Relaxed structures: PdSe2

Films of PdSe2 with (111) faces were cut to different thicknesses. Each has the bulk's composition, and bare surfaces. The in-plane lattice was held at the bulk's, and all atoms relaxed.

PdSe2 (Pa-3), relaxed in PBEsol (SIESTA):
{"group": "Pa-3", "cell": {"a": 6.203}, "sites": [["Pd", "4b", 0, 0, 0.5], ["Se", "8c", 0.1172, 0.1172, 0.1172]]}

The (111) surface of PdSe2 (Pa-3), 3.6 Å film, relaxed in PBE (GPAW):
12
Lattice="8.8648 0 0 -4.4324 7.6772 0 0 0 15.8079" pbc="T T F"
Se 1.213 0.784 6.998
Se 5.363 4.497 6.998
Se 0.072 6.235 6.998
Se 6.649 1.28 7.546
Pd 0 2.559 7.904
Pd 4.432 2.559 7.904
Pd -2.216 6.398 7.904
Pd 2.216 6.398 7.904
Se 2.216 3.839 8.262
Se 3.501 0.621 8.81
Se -1.213 4.335 8.81
Se 4.36 6.56 8.81

The (111) surface of PdSe2 (Pa-3), 3.6 Å film, relaxed in PBEsol (SIESTA):
12
Lattice="8.7703 0 0 -4.3851 7.5953 0 0 0 15.8079" pbc="T T F"
Se 1.422 0.897 6.928
Se 5.09 4.58 6.928
Se 0.066 5.915 6.928
Se 6.578 1.266 7.365
Pd 0 2.532 7.904
Pd 4.385 2.532 7.904
Pd -2.193 6.329 7.904
Pd 2.193 6.329 7.904
Se 2.193 3.798 8.443
Se 3.681 0.484 8.88
Se -1.422 4.166 8.88
Se 4.319 6.743 8.88

The (111) surface of PdSe2 (Pa-3), 7.2 Å film, relaxed in PBE (GPAW):
24
Lattice="8.8648 0 0 -4.4324 7.6772 0 0 0 19.4286" pbc="T T F"
Se 1.618 0.988 6.87
Se 4.984 4.746 6.87
Se 0.046 5.781 6.87
Se 6.649 1.28 7.315
Pd -2.216 6.398 7.939
Pd 0.001 2.475 8.055
Pd 4.505 2.602 8.055
Pd 2.143 6.439 8.055
Se 2.216 3.839 8.453
Se 3.4 0.616 9.147
Se -1.167 4.424 9.147
Se 4.415 6.475 9.147
Se 0.017 1.202 10.282
Se 5.599 3.253 10.282
Se 1.032 7.061 10.282
Se 2.216 3.839 10.976
Pd 2.289 1.238 11.374
Pd -0.072 5.076 11.374
Pd 4.432 5.202 11.374
Pd 6.649 1.28 11.49
Se -2.216 6.398 12.113
Se 4.386 1.896 12.558
Se -0.551 2.931 12.558
Se 2.814 6.689 12.558

The (111) surface of PdSe2 (Pa-3), 7.2 Å film, relaxed in PBEsol (SIESTA):
24
Lattice="8.7703 0 0 -4.3851 7.5953 0 0 0 19.4286" pbc="T T F"
Se 1.609 0.974 6.839
Se 4.93 4.704 6.839
Se 0.039 5.715 6.839
Se 6.578 1.266 7.315
Pd -2.193 6.329 7.946
Pd 0 2.463 8.042
Pd 4.444 2.566 8.042
Pd 2.133 6.364 8.042
Se 2.193 3.798 8.429
Se 3.349 0.612 9.172
Se -1.144 4.389 9.172
Se 4.373 6.392 9.172
Se 0.012 1.204 10.257
Se 5.529 3.206 10.257
Se 1.037 6.983 10.257
Se 2.193 3.798 10.999
Pd 2.252 1.232 11.387
Pd -0.059 5.029 11.387
Pd 4.385 5.132 11.387
Pd 6.578 1.266 11.483
Se -2.193 6.329 12.113
Se 4.346 1.88 12.589
Se -0.544 2.891 12.589
Se 2.776 6.621 12.589

The (111) surface of PdSe2 (Pa-3), 10.9 Å film, relaxed in PBE (GPAW):
36
Lattice="8.8648 0 0 -4.4324 7.6772 0 0 0 23.0493" pbc="T T F"
Se 1.69 1.006 6.929
Se 4.932 4.8 6.929
Se 0.026 5.71 6.929
Se 6.649 1.28 7.346
Pd -2.216 6.398 7.986
Pd 0.001 2.478 8.061
Pd 4.502 2.601 8.061
Pd 2.146 6.437 8.061
Se 2.216 3.839 8.466
Se 3.384 0.632 9.188
Se -1.144 4.43 9.188
Se 4.409 6.453 9.188
Se 0.003 1.152 10.25
Se 5.649 3.265 10.25
Se 0.996 7.098 10.25
Se 2.216 3.839 10.953
Pd 2.216 1.28 11.525
Pd 6.649 1.28 11.525
Pd 0 5.118 11.525
Pd 4.432 5.118 11.525
Se -2.216 6.398 12.096
Se 4.429 1.407 12.799
Se -0.996 3.138 12.799
Se 3.216 6.971 12.799
Se 1.048 1.927 13.861
Se 4.456 3.783 13.861
Se 1.144 5.806 13.861
Se -2.216 6.398 14.584
Pd 4.431 0.081 14.988
Pd -2.146 3.799 14.988
Pd 4.363 7.636 14.988
Pd 2.216 3.839 15.064
Se 6.649 1.28 15.703
Se 2.742 1.553 16.121
Se -0.026 4.526 16.121
Se 3.933 5.437 16.121

The (111) surface of PdSe2 (Pa-3), 10.9 Å film, relaxed in PBEsol (SIESTA):
36
Lattice="8.7703 0 0 -4.3851 7.5953 0 0 0 23.0493" pbc="T T F"
Se 1.677 0.989 6.91
Se 4.883 4.755 6.91
Se 0.018 5.649 6.91
Se 6.578 1.266 7.374
Pd -2.193 6.329 8.016
Pd 0.003 2.478 8.055
Pd 4.43 2.561 8.055
Pd 2.145 6.354 8.055
Se 2.193 3.798 8.448
Se 3.346 0.619 9.241
Se -1.137 4.388 9.241
Se 4.369 6.386 9.241
Se 0 1.199 10.247
Se 5.539 3.198 10.247
Se 1.039 6.995 10.247
Se 2.193 3.798 10.998
Pd 2.193 1.266 11.525
Pd 6.578 1.266 11.525
Pd 0 5.064 11.525
Pd 4.385 5.064 11.525
Se -2.193 6.329 12.051
Se 4.385 1.332 12.803
Se -1.039 3.132 12.803
Se 3.231 6.929 12.803
Se 1.039 1.913 13.809
Se 4.402 3.741 13.809
Se 1.137 5.739 13.809
Se -2.193 6.329 14.601
Pd 4.382 0.053 14.995
Pd -2.145 3.773 14.995
Pd 2.193 3.798 15.034
Pd 4.34 7.566 14.995
Se 6.578 1.266 15.675
Se 2.708 1.543 16.139
Se -0.018 4.478 16.139
Se 3.888 5.372 16.139
